Relaxed structures: WMoSe4

In WMoSe4, one Mo atom in 4 was replaced by V or Bi. All runs used one cell of 24 atoms, in which the atoms and the lattice relaxed.

V substituting for Mo in WMoSe4 (C2/m), 1 in 4, spin-polarized, relaxed in PBE+D3(BJ):
24
Lattice="0 6.5681 0 1.1655 -3.2841 -5.5671 -11.7855 -1.642 -5.3714" pbc="T T T"
Se -9.363 -3.284 -9.71
Se -9.319 0 -9.733
W -7.916 -1.651 -8.433
W -7.916 1.651 -8.433
Se -3.373 -1.64 -7.481
Se -3.374 1.64 -7.482
Se -9.917 -1.673 -6.899
Se -9.917 1.673 -6.899
Se -6.701 -1.673 -6.225
Se -6.701 1.673 -6.225
Mo -8.5 0 -5.652
V -8.498 3.284 -5.659
Mo -2.12 -1.642 -5.28
Mo -2.122 1.642 -5.28
Se -3.956 -0.001 -4.706
Se -3.954 3.285 -4.703
Se -0.674 0.002 -4.014
Se -0.672 3.282 -4.015
Se -7.244 0 -3.457
Se -7.276 3.284 -3.495
W -2.705 0 -2.508
W -2.703 3.284 -2.508
Se -1.258 1.642 -1.232
Se -1.261 4.927 -1.23

Bi substituting for Mo in WMoSe4 (C2/m), 1 in 4, spin-polarized, relaxed in PBE+D3(BJ):
24
Lattice="0.0001 6.7459 -0.0002 1.2032 -3.3727 -5.7392 -11.7585 -1.6866 -5.4518" pbc="T T T"
Se -9.219 -3.372 -9.909
Se -9.421 0.001 -9.791
W -7.875 -1.617 -8.594
W -7.875 1.619 -8.595
Se -3.291 -1.689 -7.678
Se -3.29 1.688 -7.677
Se -9.972 -1.534 -7.171
Se -9.973 1.534 -7.172
Se -6.527 -1.533 -6.448
Se -6.526 1.533 -6.449
Mo -8.456 0 -5.83
Bi -8.467 3.372 -5.767
Mo -2.093 -1.686 -5.421
Mo -2.088 1.686 -5.42
Se -3.897 0.001 -4.801
Se -3.9 3.372 -4.806
Se -0.678 -0.002 -4.133
Se -0.68 3.375 -4.133
Se -7.32 0 -3.52
Se -7.183 3.373 -3.33
W -2.682 0 -2.563
W -2.687 3.372 -2.564
Se -1.284 1.688 -1.259
Se -1.279 5.058 -1.262
